Relaxed structures: Lu2Si2O7

In Lu2Si2O7, every O atom was replaced by S or Se. Each began in the structure of Lu2Si2O7, and the atoms and the lattice relaxed within its symmetry.

Lu2Si2S7 (C2/m), unstable to distortion according to a learned potential, relaxed in HSE06 (VASP):
{"group": "C2/m", "cell": {"a": 8.554, "b": 10.731, "c": 5.814, "beta": 102.2}, "sites": [["Lu", "4g", 0, 0.3049, 0], ["S", "2c", 0, 0, 0.5], ["S", "4i", 0.1024, 0.5, 0.2723], ["S", "8j", 0.2465, 0.1656, 0.2202], ["Si", "4i", 0.226, 0, 0.4089]]}

Lu2Si2S7 (C2/m), unstable to distortion according to a learned potential, relaxed in PBEsol (VASP):
{"group": "C2/m", "cell": {"a": 8.513, "b": 10.515, "c": 5.785, "beta": 101.83}, "sites": [["Lu", "4g", 0, 0.3016, 0], ["S", "2c", 0, 0, 0.5], ["S", "4i", 0.0984, 0.5, 0.2668], ["S", "8j", 0.2493, 0.3296, 0.7765], ["Si", "4i", 0.2301, 0, 0.412]]}

Lu2Si2Se7 (C2/m), unstable to distortion according to a learned potential, relaxed in HSE06 (VASP):
{"group": "C2/m", "cell": {"a": 9.055, "b": 11.222, "c": 6.118, "beta": 102.26}, "sites": [["Lu", "4g", 0, 0.3032, 0], ["Se", "2c", 0, 0, 0.5], ["Se", "4i", 0.0972, 0.5, 0.2675], ["Se", "8j", 0.25, 0.3286, 0.7782], ["Si", "4i", 0.2285, 0, 0.4087]]}

Lu2Si2Se7 (C2/m), unstable to distortion according to a learned potential, relaxed in PBEsol (VASP):
{"group": "C2/m", "cell": {"a": 9.04, "b": 10.955, "c": 6.082, "beta": 101.75}, "sites": [["Lu", "4g", 0, 0.2985, 0], ["Se", "2c", 0, 0, 0.5], ["Se", "4i", 0.0922, 0.5, 0.2612], ["Se", "8j", 0.2452, 0.3226, 0.7741], ["Si", "4i", 0.2332, 0, 0.413]]}
